Relaxed structures: Zr3GeO8

In Zr3GeO8, a fraction x of the Zr atoms was replaced by Sn. Every composition used one cell of 12 atoms with 3 of these sites, and the atoms and the lattice relaxed.

Zr2SnGeO8 (I-42m), relaxed in PBEsol (VASP):
{"group": "I-42m", "cell": {"a": 5.003, "c": 10.438}, "sites": [["Ge", "2a", 0, 0, 0], ["O", "8i", 0.1951, 0.1951, 0.6589], ["O", "8i", 0.2147, 0.2147, 0.9089], ["Sn", "2b", 0, 0, 0.5], ["Zr", "4d", 0, 0.5, 0.25]]}

ZrSn2GeO8 (I-4), relaxed in PBEsol (VASP):
{"group": "I-4", "cell": {"a": 4.989, "c": 10.514}, "sites": [["Ge", "2a", 0, 0, 0], ["O", "8g", 0.1892, 0.2031, 0.6604], ["O", "8g", 0.1948, 0.7613, 0.0881], ["Sn", "2b", 0, 0, 0.5], ["Sn", "2d", 0, 0.5, 0.75], ["Zr", "2c", 0, 0.5, 0.25]]}

Sn3GeO8 (I-42m), unstable to distortion according to a learned potential, relaxed in PBEsol (VASP):
{"group": "I-42m", "cell": {"a": 4.958, "c": 10.624}, "sites": [["Ge", "2a", 0, 0, 0], ["O", "8i", 0.2007, 0.2007, 0.6608], ["O", "8i", 0.2192, 0.2192, 0.913], ["Sn", "2b", 0, 0, 0.5], ["Sn", "4d", 0, 0.5, 0.25]]}
